Trigonal NaGaSe2 from first principles

This crystal was derived from InGaSe2 (R-3m; itself made from InTe by substitution) by replacing In by Na.

The geometry is from r2SCAN (VASP, 450 eV cutoff) under symmetry constraints. Single-point runs followed with the hybrid HSE03 (VASP). Values from PBEsol (VASP) follow a separate relaxation.

Computing times, on virtual CPUs of a shared Intel Xeon server
Method | k-points | One run
r2SCAN (VASP) | 12×12×12 | not given
r2SCAN (GPAW) | 12×12×12 | 6 min on 8 CPUs
PBEsol (VASP) | 12×12×12 | not given
MS2 (GPAW) | 12×12×12 | 18 min on 2 CPUs
HSE03 (VASP) | 7×7×7 | not given
One run is the wall time to compute the 4-atom cell from scratch, at fixed geometry with those k-points, plus any analysis of its bands, orbitals and charges, which differs between methods.

The thermal expansion is from quasi-harmonic theory to first order, for the perfect crystal. Against 85 measured crystals, PBEsol's mean coefficient was typically 8% off in insulators and 12% in metals, mostly too low, and one time in ten a quarter off or more. The phonons were computed in supercells, with k-meshes of their own. Against 17 measured crystals, PBEsol was typically 15% off along one axis, and one time in ten a third off or more. The c axis is each cell's own axis of highest symmetry.

The crystal is trigonal (R-3m). Its primitive cell in JSON:
{"lattice_angstrom": [[3.7919, 0.0, 0.0], [-1.896, -3.2839, 0.0], [0.0, 2.1893, -6.9081]], "species": ["Ga", "Se", "Se", "Na"], "fractional": [[0.5, 0.0, 0.5], [0.2359, 0.4718, 0.7077], [0.7641, 0.5282, 0.2923], [0.0, 0.0, 0.0]]}

At 0 K, PBEsol finds no imaginary vibration at the zone centre.

Property | r2SCAN | HSE03 | PBEsol
Band gap (eV) | 0.93 | 1.14 | 0.49
Formation energy (eV/atom) | −0.878 | n/a | −0.731
Volume per atom (Å³) | 21.51 | n/a | 21.37
Mean linear thermal expansion coefficient at 300 K (10⁻⁶/K) | n/a | n/a | 20.6
Thermal expansion coefficient across the c axis at 300 K (10⁻⁶/K) | n/a | n/a | 18.9

In r2SCAN the gap is indirect; the valence edge is mainly Se p; the conduction edge is mainly Ga s and Se p.